Relaxed structures: GeSi5N8

One point defect at a time was put into GeSi5N8: N vacancy (site 3 of 8); N interstitial. The perfect cell has 28 atoms. Its lattice was held, and the atoms relaxed.

A neutral N vacancy (site 3 of 8) in GeSi5N8 (Pm), 28-atom cell, spin-polarized, relaxed in PBE (VASP):
27
Lattice="0 -5.9099 0 7.7414 0 -0.021 3.8525 2.9549 6.6876" pbc="T T T"
N 5.3 -2.955 0.19
N 5.323 0 0.193
Si 5.298 -4.43 1.155
Si 5.298 -1.48 1.155
Ge 2.249 -4.427 1.542
Ge 2.249 -1.483 1.542
N 1.327 0 2.036
N 1.327 -2.955 2.058
N 6.694 -4.429 2.206
N 6.694 -1.481 2.206
N 3.954 -4.448 2.265
N 3.954 -1.462 2.265
Si 7.492 -2.955 2.74
Si 7.492 0 2.698
Si 4.149 -1.47 4.017
Si 4.149 1.47 4.017
N 7.672 0 4.422
N 4.913 -2.955 4.478
N 7.754 -2.955 4.462
N 10.224 -1.456 4.676
N 10.224 1.456 4.676
Si 9.381 -2.955 5.126
Si 9.313 0 5.117
Si 6.168 0 5.366
Si 6.326 -2.955 5.477
N 6.252 -1.452 6.38
N 6.252 1.452 6.38

A neutral N interstitial in GeSi5N8 (Pm), 28-atom cell, spin-polarized, relaxed in PBE (VASP):
29
Lattice="0 -5.9099 0 7.7414 0 -0.021 3.8525 2.9549 6.6876" pbc="T T T"
N 5.344 0 0.213
N 5.342 -2.955 0.258
N 8.025 -2.955 0.877
Si 5.324 -4.448 1.201
Si 5.324 -1.462 1.201
Ge 2.332 -4.491 1.551
Ge 2.332 -1.419 1.551
N 1.367 -2.955 1.953
N 1.308 0 2.045
N 3.974 -4.442 2.31
N 3.974 -1.468 2.31
N 6.626 -4.49 2.362
N 6.626 -1.42 2.362
Si 7.428 -2.955 2.638
Si 7.494 0 2.821
Si 4.129 -1.473 4.053
Si 4.129 1.473 4.053
N 7.78 -2.955 4.396
N 4.922 -2.955 4.546
N 4.932 0 4.545
N 7.788 0 4.52
N 10.234 -1.478 4.692
N 10.234 1.478 4.692
Si 9.368 -2.955 5.137
Si 9.397 0 5.188
Si 6.41 -2.955 5.465
Si 6.368 0 5.534
N 6.421 -1.498 6.425
N 6.421 1.498 6.425
